Computed properties of RbKPb2Cl6 (P4/mmm)

RbKPb2Cl6 was modelled from CsLiPb2Cl6 (P4/mmm; itself made from CsPbI3 by substitution) by replacing Cs by Rb, then replacing Li by K.

How was it computed?
Structure relaxed by LDA in the program GPAW. Also run on that structure: the hybrid HSE06 (VASP). Relaxed separately: the machine-learned potential MACE-MPA-0.

Computing times, on virtual CPUs of a shared server
Method | k-points | One run
LDA (GPAW) | 5×5×2 | 2.8 min on 2 CPUs
HSE06 (VASP) | 3×3×1 | not given
MACE-MPA-0 | n/a | under 1 s on 1 CPU
One run is the wall time to compute the 10-atom cell from scratch, at fixed geometry with those k-points, plus any analysis of its bands, orbitals and charges, which differs between methods.

A machine-learned potential finds that this structure, once disturbed, distorts and gains at least 56 meV per atom. Spin-orbit coupling is left out of the properties listed below, though the crystal holds Pb.

Where are the atoms?
{"space_group": "P4/mmm (No. 123)", "abc_angstrom": [5.49, 5.49, 11.011], "angles": [90, 90, 90], "sites": [["K", "1d", 0.5, 0.5, 0.5], ["Cl", "4i", 0, 0.5, 0.2528], ["Cl", "1a", 0, 0, 0], ["Cl", "1b", 0, 0, 0.5], ["Rb", "1c", 0.5, 0.5, 0], ["Pb", "2g", 0, 0, 0.2506]]}

Pb has 6 Cl at 2.75 to 2.76 Å.

What does the calculation predict?
Property | Method and value
Band gap (eV) | LDA gives 1.44, HSE06 gives 2.34
Formation energy (eV/atom) | LDA gives −1.552, MACE-MPA-0 gives −1.561
Volume per atom (Å³) | LDA gives 33.19, MACE-MPA-0 gives 37.30
Harmonic-mean electron mass (m_e) | LDA gives 0.217
Harmonic-mean hole mass (m_e) | LDA gives 0.14

In LDA the gap is direct; the valence edge is mainly Cl p and Pb s; the conduction edge is mainly Pb p.

What is known of its stability?
At 0 K, MACE-MPA-0 finds it unstable, with imaginary vibration at the zone centre (down to 50i cm⁻¹).